Computed properties of NaScAsH (P63mc)

NaScAsH was modelled from NaAlAsH (P63mc) by replacing Al by Sc.

The geometry is from PBEsol (GPAW, 550 eV cutoff) under symmetry constraints. Single-point runs followed with the hybrid DD-RSH-CAM (VASP) and EV93 (VASP).

Computing times, on virtual CPUs of a shared Intel Xeon server
Method | k-points | One run
PBEsol (GPAW) | 7×7×2 | 75 s on 2 CPUs
EV93 (VASP) | 7×7×2 | not given
DD-RSH-CAM (VASP) | 4×4×1 | not given
RPA@r2SCAN (VASP) | n/a | not given
One run is the wall time to compute the 8-atom cell from scratch, at fixed geometry with those k-points, plus any analysis of its bands, orbitals and charges, which differs between methods. One run of DD-RSH-CAM (VASP) leaves out the run for its permittivity. The RPA's time for a cell covers about twenty starts of its program, on the primitive cell and several k-meshes, which count as one run.

The cell's proportions changed by 39% as it relaxed. The DD-RSH-CAM k-mesh misses a band edge, which was reached by a step of 0.22 eV along the PBEsol bands. DD-RSH-CAM is a range-separated dielectric-dependent hybrid on PBE, with full exact exchange at short range and a share 1/ε∞ at long range. Its range is here the published mean, and isn't fitted. By the cell's electronic permittivity in PBEsol, 1/ε∞ is 11.0%. EV93 is Engel and Vosko's GGA, whose exchange was fitted to atoms' potentials and not to energies. EV93 typically makes a semiconductor's gap 0.6 eV too narrow.

data_NaScAsH
_symmetry_space_group_name_H-M 'P63mc'
_symmetry_Int_Tables_number 186
_cell_length_a 4.491
_cell_length_b 4.491
_cell_length_c 8.739
_cell_angle_alpha 90
_cell_angle_beta 90
_cell_angle_gamma 120
loop_
_atom_site_label
_atom_site_fract_x
_atom_site_fract_y
_atom_site_fract_z
H1 0 0 0.0286
Na1 0.6667 0.3333 0.4983
Sc1 0 0 0.2699
As1 0.3333 0.6667 0.317

At 0 K, PBEsol finds no imaginary vibration at the zone centre. The RPA's numerical error is about 5 meV per atom in a crystal with a clear gap and 15 in one without, or at times three times that, so it doesn't resolve smaller differences. In RPA@r2SCAN (VASP), at the PBEsol geometry and so with some strain energy, this crystal's formation energy from the elements is −0.639 eV/atom.

Property | Method and value
Band gap (eV) | PBEsol gives 0.46, DD-RSH-CAM gives 1.44, EV93 gives 0.88
Formation energy (eV/atom) | PBEsol gives −0.560
Volume per atom (Å³) | PBEsol gives 19.08
Bulk modulus (GPa) | PBEsol gives 44
Harmonic-mean electron mass (m_e) | PBEsol gives 0.954
Harmonic-mean hole mass (m_e) | PBEsol gives 0.33, EV93 gives 0.44
Long-wavelength refractive index | EV93 gives 2.82
Shear modulus (GPa) | PBEsol gives 22
Debye temperature from elasticity (K) | PBEsol gives 331

In PBEsol the gap is indirect; the valence edge is mainly As p, H s and Sc d; the conduction edge is mainly Sc d. r2SCAN in the program GPAW has no result, as it relaxes the crystal to another structure. The hybrid HSE06 in the program VASP has no result, as it relaxes the crystal to another structure.